Relaxed structures: TiMo3Al3

In TiMo3Al3, one Ti atom in 5 was replaced by V or Zr. All runs used one cell of 35 atoms, in which the atoms and the lattice relaxed.

TiMo3Al3 (R3), relaxed in LDA (VASP):
{"group": "R3", "cell": {"a": 11.643, "c": 2.68}, "sites": [["Al", "9b", 0.1525, 0.437, 0.7188], ["Mo", "9b", 0.0547, 0.8115, 0.4022], ["Ti", "3a", 0, 0, 0.637]]}

V substituting for Ti in TiMo3Al3 (R3), 1 in 5, relaxed in LDA (VASP):
{"group": "R3", "cell": {"a": 11.621, "c": 13.373}, "sites": [["Al", "9b", 0.1509, 0.7144, 0.8566], ["Al", "9b", 0.1523, 0.7148, 0.257], ["Al", "9b", 0.1527, 0.7166, 0.0567], ["Al", "9b", 0.1535, 0.7163, 0.4572], ["Al", "9b", 0.155, 0.7148, 0.658], ["Mo", "9b", 0.0526, 0.2378, 0.1178], ["Mo", "9b", 0.0544, 0.2422, 0.5189], ["Mo", "9b", 0.0547, 0.2432, 0.9184], ["Mo", "9b", 0.0547, 0.2434, 0.3194], ["Mo", "9b", 0.0557, 0.244, 0.7195], ["Ti", "3a", 0, 0, 0.2678], ["Ti", "3a", 0, 0, 0.472], ["Ti", "3a", 0, 0, 0.6737], ["Ti", "3a", 0, 0, 0.8758], ["V", "3a", 0, 0, 0.0723]]}

Zr substituting for Ti in TiMo3Al3 (R3), 1 in 5, relaxed in LDA (VASP):
{"group": "R3", "cell": {"a": 11.693, "c": 13.439}, "sites": [["Al", "9b", 0.1459, 0.7155, 0.6522], ["Al", "9b", 0.1512, 0.7168, 0.8561], ["Al", "9b", 0.1527, 0.7157, 0.4538], ["Al", "9b", 0.1535, 0.7153, 0.0557], ["Al", "9b", 0.1554, 0.7179, 0.2549], ["Mo", "9b", 0.0542, 0.2439, 0.921], ["Mo", "9b", 0.0549, 0.2435, 0.7207], ["Mo", "9b", 0.0556, 0.2441, 0.3211], ["Mo", "9b", 0.0571, 0.2448, 0.5211], ["Mo", "9b", 0.0573, 0.2494, 0.1229], ["Ti", "3a", 0, 0, 0.276], ["Ti", "3a", 0, 0, 0.4732], ["Ti", "3a", 0, 0, 0.6716], ["Ti", "3a", 0, 0, 0.8693], ["Zr", "3a", 0, 0, 0.0713]]}
